Relaxed structures from a DFT study of B on Ca's site in CaF2 (Fm-3m)

They can include metastable forms and reference structures, such as a clean host or a free molecule. Learned potentials proposed many of the starting structures, and made any amorphous part.

A periodic cell (BCa19F40, net moment 1 μB), relaxed in HSE06:
60
Lattice="-2.7192 5.4383 8.1575 8.1575 5.4383 2.7192 -8.1575 5.4383 -2.7192" pbc="T T T"
F -4.314 4.083 -1.407
F -6.046 7.545 -0.69
Ca -2.818 2.739 -0.147
Ca -2.649 8.185 -0.056
Ca -5.386 5.552 0.029
B 0.164 0.822 0.776
F -1.384 3.751 1.321
F -4.098 4.085 1.299
F -3.984 6.788 1.311
F 3.964 6.778 1.344
F 1.297 7.203 1.297
F -4.105 9.537 1.326
F 0.83 10.558 1.251
F 1.326 4.408 1.366
F -1.275 6.524 1.487
F -6.812 6.711 1.511
F -1.544 9.141 1.617
Ca -2.719 5.318 2.68
Ca 2.775 5.45 2.729
Ca -5.359 8.096 2.678
Ca -2.7 10.77 2.689
Ca 0.13 2.801 2.78
Ca -0.101 8.038 2.847
F 6.943 6.093 3.402
F -1.373 12.246 3.85
F 1.375 9.45 3.912
F -1.322 4.107 4.031
F -3.981 6.732 3.954
F -9.372 9.372 3.97
F -4.04 9.481 4.049
F -4.15 12.186 4.038
F 1.415 4.065 4.13
F 1.425 6.729 4.076
F 4.239 6.817 4.072
F -6.676 9.475 4.064
F -1.37 9.526 4.184
F -1.301 6.804 4.426
Ca 2.733 8.131 5.387
Ca -2.809 8.179 5.441
Ca 0.03 10.801 5.413
Ca -5.43 10.879 5.383
Ca -2.705 13.605 5.429
Ca 0.06 5.299 5.451
F -4.352 7.049 6.497
F 4.102 9.442 6.709
F 1.393 9.483 6.727
F -1.313 12.091 6.699
F -6.588 12.199 6.71
F 1.139 6.794 6.78
F -1.367 9.321 6.84
F -4.153 9.623 6.791
F -3.975 12.247 6.804
F 1.428 12.186 6.808
F -1.939 6.673 7.736
Ca 0.048 13.523 8.013
Ca 2.793 10.843 8.134
Ca -2.727 10.884 8.112
Ca 0.09 8.248 8.243
F 4.034 9.43 9.373
F 1.392 9.568 9.496

A periodic cell (BCa19F40, charge -1), relaxed in HSE06:
60
Lattice="-2.7192 5.4383 8.1575 8.1575 5.4383 2.7192 -8.1575 5.4383 -2.7192" pbc="T T T"
F -4.097 6.849 -1.348
Ca -2.711 2.709 -0.016
Ca -5.419 5.401 -0.035
Ca -0.001 5.422 0.015
Ca -2.674 8.217 0.03
F 0.007 10.853 0.142
F -6.8 6.807 1.194
F -4.085 4.086 1.326
F -1.367 4.131 1.322
F -4.084 6.804 1.331
F 1.357 3.985 1.396
F 4.047 4.154 1.41
F 1.321 6.702 1.374
F -1.346 6.765 1.403
F 4.024 6.813 1.355
F -4.165 9.549 1.358
F -1.558 9.348 1.592
F 1.571 9.288 1.58
Ca -0.085 2.727 2.705
Ca -2.726 5.461 2.694
Ca 2.681 5.462 2.737
Ca -5.436 8.17 2.678
Ca -0.015 8.186 2.739
Ca -2.713 10.899 2.713
F -9.326 9.354 3.919
F -1.382 4.115 4.01
F -4.068 6.832 4.002
F 1.309 4.069 4.081
F 1.324 6.803 4.103
F 3.992 6.809 4.073
F -4.073 9.545 4.065
F -6.715 9.556 4.071
F -4.102 12.272 4.092
F -1.373 6.813 4.226
F -1.355 9.559 4.174
F 1.356 9.553 4.172
F -1.351 12.261 4.169
F 6.593 6.987 4.261
Ca 0.018 5.378 5.428
Ca -2.783 8.215 5.416
Ca 2.72 8.182 5.439
Ca -5.42 10.915 5.444
Ca -0.001 10.892 5.458
Ca -2.728 13.638 5.484
F -4.206 6.992 6.641
F 4.092 9.555 6.726
F 1.372 12.269 6.737
F 1.297 6.84 6.802
F -1.322 9.427 6.835
F -6.713 9.558 6.764
F -4.038 9.591 6.778
F 1.397 9.567 6.842
F -4.071 12.217 6.839
F -1.356 12.154 6.848
F -1.419 6.711 7.046
Ca 0.117 8.274 8.217
Ca 2.776 10.919 8.189
Ca -0.008 13.6 8.162
B -1.785 6.308 8.431
F 3.913 9.379 9.352

A periodic cell (BCa19F40, charge -2, net moment 1 μB), relaxed in HSE06:
60
Lattice="-2.7192 5.4383 8.1575 8.1575 5.4383 2.7192 -8.1575 5.4383 -2.7192" pbc="T T T"
F -8.068 5.502 -2.496
B -7.165 6.315 -2.033
F -4.018 6.855 -1.327
Ca -5.405 5.407 -0.068
Ca -2.708 2.682 -0.019
Ca -2.681 8.224 0.005
F -6.785 6.819 1.217
F -4.08 4.069 1.316
F -1.373 4.14 1.309
F -4.09 6.806 1.335
F -1.376 6.774 1.326
F 3.992 6.804 1.348
F 1.361 4.041 1.414
F 4.024 4.126 1.391
F 1.289 6.694 1.381
F -4.172 9.533 1.358
F -1.556 9.361 1.577
F 1.589 9.205 1.657
Ca -0.072 2.723 2.671
Ca 2.657 5.45 2.731
Ca -2.738 5.452 2.677
Ca -5.454 8.165 2.69
Ca -0.041 8.165 2.735
Ca -2.729 10.873 2.734
F -9.354 9.365 3.916
F -1.403 4.103 4.004
F -4.094 6.806 4.004
F -1.409 6.786 4.031
F 1.295 4.088 4.102
F 1.289 6.818 4.111
F 3.945 6.783 4.066
F -6.724 9.539 4.081
F -4.068 9.517 4.074
F -4.052 12.259 4.081
F -1.354 9.531 4.179
F 1.356 9.567 4.194
F -1.332 12.238 4.185
F 6.485 7.006 4.33
Ca 2.715 8.173 5.431
Ca -5.408 10.899 5.442
Ca -0.036 5.441 5.482
Ca -2.729 8.138 5.47
Ca -0.001 10.894 5.468
Ca -2.714 13.645 5.467
F -4.246 6.952 6.636
F -1.208 6.969 6.646
F 4.069 9.544 6.722
F 1.439 6.814 6.81
F -6.69 9.541 6.771
F 1.372 9.53 6.848
F -4.032 9.562 6.78
F -1.328 9.571 6.848
F -4.044 12.214 6.797
F 1.361 12.258 6.752
F -1.352 12.214 6.858
Ca 0.016 8.156 8.175
Ca -2.715 10.865 8.158
Ca 2.74 10.893 8.183
Ca -0.022 13.642 8.163
F 3.926 9.39 9.356

A periodic cell (BCa19F40, charge -3, net moment 2 μB), relaxed in HSE06:
60
Lattice="-2.7192 5.4383 8.1575 8.1575 5.4383 2.7192 -8.1575 5.4383 -2.7192" pbc="T T T"
B -7.144 6.446 -1.688
Ca -2.711 2.705 -0.075
Ca -5.46 5.414 -0.061
Ca -2.715 8.198 -0.063
F -1.391 6.788 1.229
F -4.09 4.046 1.301
F -1.386 4.183 1.259
F 1.272 6.693 1.323
F -4.088 6.8 1.299
F 3.998 6.787 1.342
F -4.181 9.52 1.32
F 1.311 4.111 1.367
F 4 4.092 1.355
F -6.772 6.818 1.439
F -1.581 9.358 1.454
F 1.726 9.091 1.677
F 0.26 11.14 2.034
Ca -2.736 5.442 2.612
Ca -0.056 2.684 2.662
Ca 2.629 5.434 2.674
Ca -5.437 8.157 2.679
Ca -0.043 8.218 2.658
Ca -2.682 10.877 2.678
F -1.443 6.797 3.868
F -9.376 9.395 3.907
F -1.412 4.115 3.988
F 3.883 6.748 4.03
F -4.104 6.779 3.978
F 1.256 6.805 4.045
F -6.726 9.508 4.035
F -4.056 9.514 4.026
F -4.032 12.252 4.033
F 1.302 4.075 4.067
F -1.364 9.534 4.119
F 1.338 9.527 4.197
F -1.345 12.239 4.196
F 6.333 7.153 4.364
Ca -0.033 5.43 5.42
Ca -2.725 8.127 5.421
Ca 2.691 8.143 5.408
Ca -5.389 10.893 5.398
Ca -2.706 13.644 5.441
Ca 0 10.876 5.462
F -1.053 7.094 6.348
F -4.241 6.92 6.606
F -6.657 9.539 6.717
F -4.033 9.549 6.73
F 4.068 9.531 6.697
F -4.019 12.211 6.729
F 1.477 6.746 6.764
F 1.364 9.496 6.83
F -1.366 9.601 6.809
F -6.681 12.243 6.764
F -1.337 12.238 6.827
F 1.37 12.237 6.814
Ca -2.717 10.869 8.117
Ca -0.008 13.636 8.125
Ca -0.109 8.052 8.162
Ca 2.719 10.858 8.167
F 3.94 9.396 9.344

A periodic cell (BCa19F40, charge -4, net moment 1 μB), relaxed in HSE06:
60
Lattice="-2.7192 5.4383 8.1575 8.1575 5.4383 2.7192 -8.1575 5.4383 -2.7192" pbc="T T T"
B -7.93 5.893 -1.229
F -5.64 7.966 -0.171
Ca -2.725 2.677 -0.098
Ca -2.964 8.074 -0.093
Ca -5.753 5.647 0.016
F -1.608 6.492 1.028
F -1.405 3.884 1.337
F -4.079 4.079 1.261
F 1.2 4.205 1.296
F 1.137 6.825 1.272
F -4.203 9.677 1.322
F -4.15 6.74 1.428
F 3.951 6.706 1.385
F -1.847 8.941 1.624
F -6.936 6.885 1.686
F 2.116 9.044 1.885
Ca -2.727 5.407 2.611
Ca -5.418 8.217 2.618
Ca 0.083 8.515 2.626
Ca -2.509 10.834 2.631
Ca 0.104 2.683 2.74
Ca 2.605 5.422 2.658
F 6.862 6.648 3.893
F -1.343 6.835 3.854
F -9.374 9.402 3.939
F -6.744 9.555 3.926
F -1.425 4.149 4.035
F -4.069 6.765 3.999
F 4.156 6.837 4.044
F 1.386 6.879 4.029
F -4.02 9.488 3.992
F -4.051 12.234 3.971
F 1.246 4.214 4.073
F -1.445 12.324 4.108
F -1.372 9.545 4.232
F 1.355 9.599 4.284
Ca -5.363 10.849 5.293
Ca -0.05 5.497 5.395
Ca -2.724 8.094 5.383
Ca 2.735 8.164 5.382
Ca -0.035 10.866 5.524
Ca -2.737 13.666 5.456
F -1.22 6.964 6.536
F -6.431 9.295 6.456
F -4.255 6.917 6.579
F -4.075 12.201 6.622
F 1.416 6.789 6.741
F -3.939 9.537 6.719
F 4.074 9.516 6.725
F -6.785 11.982 6.663
F 1.377 9.494 6.828
F -1.378 12.221 6.792
F -1.327 9.525 6.87
F 1.375 12.247 6.914
Ca -2.77 10.874 8.076
Ca 0.024 13.633 8.132
Ca 2.705 10.839 8.165
Ca -0.212 7.991 8.317
F 3.872 9.349 9.413
F 1.275 9.544 9.417

A periodic cell (BCa19F40, charge -5, net moment 2 μB), relaxed in HSE06:
60
Lattice="-2.7192 5.4383 8.1575 8.1575 5.4383 2.7192 -8.1575 5.4383 -2.7192" pbc="T T T"
B -7.168 5.434 -1.677
F -5.667 7.873 -0.211
Ca -2.863 8.204 -0.065
Ca -2.896 2.67 -0.046
Ca -5.419 5.449 0.028
F -1.471 4.123 1.133
F -1.468 6.735 1.123
F 1.149 4.112 1.269
F 1.158 6.775 1.271
F -4.237 9.612 1.311
F -4.046 4.112 1.431
F -4.041 6.804 1.429
F -6.896 6.713 1.58
F -1.737 9.247 1.566
F 2.517 8.454 2.515
Ca 0.143 2.397 2.551
Ca 2.547 5.426 2.626
Ca -2.664 5.456 2.619
Ca -5.515 8.168 2.591
Ca 0.146 8.476 2.561
Ca -2.71 10.881 2.665
F -9.326 9.318 3.749
F -1.428 4.102 3.901
F -1.407 6.86 3.864
F -4.101 6.778 4.011
F -4.076 9.49 3.954
F -6.728 9.591 3.988
F -4.069 12.265 3.97
F 1.212 4.095 4.059
F 3.919 6.723 4.054
F 1.236 6.765 4.074
F -1.381 12.232 4.149
F -1.407 9.595 4.173
F 6.432 7.04 4.253
F 1.227 9.58 4.289
Ca 2.643 8.174 5.317
Ca -5.374 10.89 5.305
Ca -0.067 5.442 5.367
Ca -2.736 8.127 5.385
Ca -2.737 13.659 5.394
Ca -0.06 10.888 5.59
F -1.208 6.971 6.459
F -4.297 6.991 6.622
F -6.569 9.558 6.649
F -3.985 9.597 6.606
F -4.024 12.231 6.631
F 1.409 6.811 6.749
F 4.056 9.537 6.731
F -6.596 12.151 6.692
F -1.365 9.509 6.85
F 1.373 9.53 6.828
F -1.401 12.224 6.834
F 1.342 12.317 6.859
Ca -2.802 10.879 8.065
Ca 2.683 10.891 8.153
Ca -0.188 7.865 8.325
Ca -0.173 13.878 8.329
F 3.884 9.394 9.354
F 1.264 9.571 9.442
F 1.257 12.142 9.471

A periodic cell (BCa19F40, charge +1), relaxed in DD-RSH-CAM:
60
Lattice="-2.7192 5.4383 8.1575 8.1575 5.4383 2.7192 -8.1575 5.4383 -2.7192" pbc="T T T"
F -7.332 6.218 -1.949
F -4.333 6.78 -1.361
Ca -2.848 8.043 -0.121
Ca -5.423 5.321 0.035
Ca -0.001 5.437 0.002
B -0.007 10.864 0.002
Ca -2.695 2.767 0.113
F -0.779 10.071 0.838
F -6.805 6.835 1.17
F 1.265 3.798 1.323
F 3.934 4.083 1.334
F -1.331 7.076 1.271
F -4.076 4.073 1.365
F 1.457 6.566 1.363
F -4.11 6.77 1.425
F -3.891 9.484 1.351
F -1.362 4.31 1.458
F 1.68 9.193 1.588
Ca 0.113 8.116 2.693
Ca -5.44 8.161 2.72
Ca -2.754 11 2.733
Ca 2.772 5.386 2.756
Ca -2.749 5.498 2.769
Ca -0.122 2.837 2.853
F -1.358 9.54 3.828
F -1.329 6.802 3.938
F -4.141 9.552 4.05
F 1.427 4.114 4.108
F 1.368 6.813 4.077
F 4.005 6.777 4.063
F -6.983 9.488 4.09
F -4.084 12.249 4.084
F 1.343 9.543 4.155
F -1.386 12.237 4.223
F -1.358 4.103 4.336
F -4.065 6.835 4.264
F 6.574 7.122 4.395
F -10.116 10.068 4.608
Ca -2.596 8.271 5.311
Ca 0.039 5.557 5.424
Ca 2.725 8.163 5.438
Ca -5.491 10.824 5.405
Ca 0.04 10.944 5.387
Ca -2.826 13.556 5.463
F -1.135 7.117 6.486
F 4.098 9.545 6.722
F -1.349 9.748 6.7
F 1.395 12.208 6.737
F 1.437 6.78 6.811
F -3.979 9.236 6.833
F -6.65 9.519 6.823
F 1.36 9.511 6.792
F -4.172 12.004 6.794
F -1.387 12.51 6.89
F -3.561 6.218 7.39
Ca -0.02 8.202 8.046
Ca 2.711 10.761 8.123
Ca 0.131 13.486 8.277
F 3.757 9.189 9.286
F 1.614 12.217 9.519
